Relaxed structures: GeSb2STe3

In GeSb2STe3, every Sb atom was replaced by Sc, As or Bi. Each began in the structure of GeSb2STe3, and the atoms and the lattice relaxed within its symmetry.

GeSb2STe3 (R3m), relaxed in rev-vdW-DF2 (CP2K):
{"group": "R3m", "cell": {"a": 4.225, "c": 41.293}, "sites": [["Ge", "3a", 0, 0, 0.4291], ["S", "3a", 0, 0, 0.2882], ["Sb", "3a", 0, 0, 0.5803], ["Sb", "3a", 0, 0, 0.9951], ["Te", "3a", 0, 0, 0.1317], ["Te", "3a", 0, 0, 0.7049], ["Te", "3a", 0, 0, 0.8707]]}

GeSc2STe3 (R3m), relaxed in rVV10 (our DFT code):
{"group": "R3m", "cell": {"a": 3.988, "c": 41.35}, "sites": [["Ge", "3a", 0, 0, 0.5714], ["S", "3a", 0, 0, 0.7119], ["Sc", "3a", 0, 0, 0.0088], ["Sc", "3a", 0, 0, 0.4165], ["Te", "3a", 0, 0, 0.1239], ["Te", "3a", 0, 0, 0.3004], ["Te", "3a", 0, 0, 0.8672]]}

GeSc2STe3 (R3m), relaxed in rev-vdW-DF2 (CP2K):
{"group": "R3m", "cell": {"a": 3.956, "c": 41.413}, "sites": [["Ge", "3a", 0, 0, 0.4281], ["S", "3a", 0, 0, 0.2882], ["Sc", "3a", 0, 0, 0.5843], ["Sc", "3a", 0, 0, 0.9909], ["Te", "3a", 0, 0, 0.1325], ["Te", "3a", 0, 0, 0.6987], ["Te", "3a", 0, 0, 0.8772]]}

GeAs2STe3 (R3m), relaxed in r2SCAN+rVV10 (our DFT code):
{"group": "R3m", "cell": {"a": 3.968, "c": 40.262}, "sites": [["As", "3a", 0, 0, 0.5843], ["As", "3a", 0, 0, 0.9934], ["Ge", "3a", 0, 0, 0.4253], ["S", "3a", 0, 0, 0.2893], ["Te", "3a", 0, 0, 0.1294], ["Te", "3a", 0, 0, 0.7002], ["Te", "3a", 0, 0, 0.878]]}

GeAs2STe3 (R3m), relaxed in rVV10 (our DFT code):
{"group": "R3m", "cell": {"a": 4.061, "c": 40.541}, "sites": [["As", "3a", 0, 0, 0.5822], ["As", "3a", 0, 0, 0.9931], ["Ge", "3a", 0, 0, 0.4279], ["S", "3a", 0, 0, 0.2885], ["Te", "3a", 0, 0, 0.1324], ["Te", "3a", 0, 0, 0.7002], ["Te", "3a", 0, 0, 0.8757]]}

GeAs2STe3 (R3m), relaxed in rev-vdW-DF2 (CP2K):
{"group": "R3m", "cell": {"a": 4.028, "c": 40.644}, "sites": [["As", "3a", 0, 0, 0.5838], ["As", "3a", 0, 0, 0.9923], ["Ge", "3a", 0, 0, 0.4272], ["S", "3a", 0, 0, 0.2884], ["Te", "3a", 0, 0, 0.1321], ["Te", "3a", 0, 0, 0.6992], ["Te", "3a", 0, 0, 0.8771]]}

GeBi2STe3 (R3m), relaxed in r2SCAN+rVV10 (our DFT code):
{"group": "R3m", "cell": {"a": 4.223, "c": 41.527}, "sites": [["Bi", "3a", 0, 0, 0.5795], ["Bi", "3a", 0, 0, 0.997], ["Ge", "3a", 0, 0, 0.4284], ["S", "3a", 0, 0, 0.2891], ["Te", "3a", 0, 0, 0.1288], ["Te", "3a", 0, 0, 0.7073], ["Te", "3a", 0, 0, 0.8699]]}

GeBi2STe3 (R3m), relaxed in rVV10 (our DFT code):
{"group": "R3m", "cell": {"a": 4.315, "c": 41.495}, "sites": [["Bi", "3a", 0, 0, 0.578], ["Bi", "3a", 0, 0, 0.9964], ["Ge", "3a", 0, 0, 0.4303], ["S", "3a", 0, 0, 0.2885], ["Te", "3a", 0, 0, 0.1314], ["Te", "3a", 0, 0, 0.7074], ["Te", "3a", 0, 0, 0.868]]}

GeBi2STe3 (R3m), relaxed in rev-vdW-DF2 (CP2K):
{"group": "R3m", "cell": {"a": 4.293, "c": 41.801}, "sites": [["Bi", "3a", 0, 0, 0.0039], ["Bi", "3a", 0, 0, 0.421], ["Ge", "3a", 0, 0, 0.5702], ["S", "3a", 0, 0, 0.7118], ["Te", "3a", 0, 0, 0.1311], ["Te", "3a", 0, 0, 0.2934], ["Te", "3a", 0, 0, 0.8687]]}

GeAs2STe3 (R3m), held on the lattice of GeSb2STe3, relaxed in r2SCAN+rVV10 (our DFT code):
{"group": "R3m", "cell": {"a": 4.151, "c": 41.01}, "sites": [["As", "3a", 0, 0, 0.5872], ["As", "3a", 0, 0, 0.9935], ["Ge", "3a", 0, 0, 0.4226], ["S", "3a", 0, 0, 0.2909], ["Te", "3a", 0, 0, 0.1247], ["Te", "3a", 0, 0, 0.698], ["Te", "3a", 0, 0, 0.8831]]}

GeAs2STe3 (R3m), held on the lattice of GeSb2STe3, relaxed in rVV10 (our DFT code):
{"group": "R3m", "cell": {"a": 4.245, "c": 41.134}, "sites": [["As", "3a", 0, 0, 0.5835], ["As", "3a", 0, 0, 0.9928], ["Ge", "3a", 0, 0, 0.4274], ["S", "3a", 0, 0, 0.2892], ["Te", "3a", 0, 0, 0.1301], ["Te", "3a", 0, 0, 0.6979], ["Te", "3a", 0, 0, 0.879]]}

GeAs2STe3 (R3m), held on the lattice of GeSb2STe3, relaxed in rev-vdW-DF2 (CP2K):
{"group": "R3m", "cell": {"a": 4.227, "c": 41.223}, "sites": [["As", "3a", 0, 0, 0.5861], ["As", "3a", 0, 0, 0.9923], ["Ge", "3a", 0, 0, 0.4252], ["S", "3a", 0, 0, 0.2897], ["Te", "3a", 0, 0, 0.1283], ["Te", "3a", 0, 0, 0.697], ["Te", "3a", 0, 0, 0.8814]]}
